Relaxed structures: HfTi2N3

One point defect at a time was put into HfTi2N3: N vacancy (next to 4 Hf and 2 Ti); Hf vacancy; Ti-on-Hf antisite. The perfect cell has 30 atoms. Its lattice was held, and the atoms relaxed.

A neutral N vacancy (next to 4 Hf and 2 Ti) in HfTi2N3 (I4/mmm), 30-atom cell, relaxed in r2SCAN (VASP):
{"group": "I4/m", "cell": {"a": 6.878, "c": 13.1}, "sites": [["Hf", "2a", 0, 0, 0], ["Hf", "8h", 0.1023, 0.6979, 0.5], ["N", "4e", 0, 0, 0.1667], ["N", "8h", 0.0992, 0.6979, 0], ["N", "16i", 0.1012, 0.7011, 0.3324], ["Ti", "4e", 0, 0, 0.3225], ["Ti", "16i", 0.0962, 0.6978, 0.1745]]}

A neutral N vacancy (next to 4 Hf and 2 Ti) in HfTi2N3 (I4/mmm), 30-atom cell, relaxed in PBE (VASP):
{"group": "I4/m", "cell": {"a": 6.904, "c": 13.135}, "sites": [["Hf", "2a", 0, 0, 0], ["Hf", "8h", 0.1027, 0.6975, 0.5], ["N", "4e", 0, 0, 0.1671], ["N", "8h", 0.0993, 0.6977, 0], ["N", "16i", 0.1012, 0.7013, 0.3321], ["Ti", "4e", 0, 0, 0.322], ["Ti", "16i", 0.0965, 0.6974, 0.1743]]}

A neutral Hf vacancy in HfTi2N3 (I4/mmm), 30-atom cell, relaxed in r2SCAN (VASP):
{"group": "I4/m", "cell": {"a": 6.878, "c": 13.1}, "sites": [["Hf", "8h", 0.1194, 0.6942, 0.5], ["N", "2b", 0, 0, 0.5], ["N", "4e", 0, 0, 0.1737], ["N", "8h", 0.1022, 0.6859, 0], ["N", "16i", 0.1012, 0.7015, 0.3316], ["Ti", "4e", 0, 0, 0.3339], ["Ti", "16i", 0.0923, 0.7125, 0.1719]]}

A neutral Ti-on-Hf antisite in HfTi2N3 (I4/mmm), 30-atom cell, relaxed in r2SCAN (VASP):
{"group": "I4/m", "cell": {"a": 6.878, "c": 13.1}, "sites": [["Hf", "8h", 0.104, 0.6981, 0.5], ["N", "2b", 0, 0, 0.5], ["N", "4e", 0, 0, 0.1642], ["N", "8h", 0.0996, 0.7026, 0], ["N", "16i", 0.0994, 0.7001, 0.3326], ["Ti", "2a", 0, 0, 0], ["Ti", "4e", 0, 0, 0.3247], ["Ti", "16i", 0.0977, 0.7043, 0.1737]]}

A neutral Ti-on-Hf antisite in HfTi2N3 (I4/mmm), 30-atom cell, relaxed in PBE (VASP):
{"group": "I4/m", "cell": {"a": 6.904, "c": 13.135}, "sites": [["Hf", "8h", 0.1036, 0.6981, 0.5], ["N", "2b", 0, 0, 0.5], ["N", "4e", 0, 0, 0.1646], ["N", "8h", 0.0994, 0.7035, 0], ["N", "16i", 0.0994, 0.7, 0.3322], ["Ti", "2a", 0, 0, 0], ["Ti", "4e", 0, 0, 0.3248], ["Ti", "16i", 0.0978, 0.7042, 0.1736]]}
